Tetragonal TlPbClBr2 from first principles

This crystal was built from CsPbClBr2 (P4/mmm; itself made from CsPbBr3 by substitution) by replacing Cs by Tl.

VASP relaxed the cell in PBE, with PBE PAW potentials (Cl, Br, Tl_d, Pb_d), a 450 eV cutoff, Gaussian smearing of 0.02 eV. That geometry also served for r2SCAN (VASP). A copy was also relaxed with the machine-learned potential PET-MAD-S 1.6.

Computing times, on virtual CPUs of a shared server
Method | k-points | One run
PBE (VASP) | 4×4×2 | 3.9 min on 1 CPU
r2SCAN (VASP) | 4×4×2 | 5 min on 2 CPUs
PET-MAD-S 1.6 | n/a | under 1 s on 1 CPU
One run is the wall time to compute the 10-atom cell from scratch, at fixed geometry with those k-points, plus any analysis of its bands, orbitals and charges, which differs between methods.

A machine-learned potential finds that this structure, once disturbed, distorts and gains at least 96 meV per atom. Spin-orbit coupling is left out of the properties listed below, though the crystal holds Pb and Tl. The formation energy's elemental references include the Br2 molecule.

The crystal is tetragonal (P4/mmm). Its primitive cell in POSCAR format:
TlPbClBr2
1.0
5.8209 0 0
0 0 -5.8209
0 11.9576 0
Cl Br Tl Pb
2 4 2 2
Direct
0.5 0 0.5
0 0.5 0.5
0.5 0.5 0.7487
0.5 0 0
0.5 0.5 0.2513
0 0.5 0
0 0 0.7418
0 0 0.2582
0.5 0.5 0.5
0.5 0.5 0

Band gap (eV): PBE gives 1.65, r2SCAN gives 2.01
Formation energy (eV/atom): PBE gives −0.949, PET-MAD-S 1.6 gives −1.094
Volume per atom (Å³): PBE gives 40.52, PET-MAD-S 1.6 gives 38.86
Harmonic-mean electron mass (m_e): PBE gives 0.228

In PBE the gap is direct; the valence edge is mainly Br p and Pb s; the conduction edge is mainly Pb p. Local-orbital LDA in the program CP2K disagrees on the harmonic-mean electron mass, giving 0.520 m_e.

At 0 K, PET-MAD-S 1.6 finds it unstable, with imaginary vibration at the zone centre (down to 51i cm⁻¹).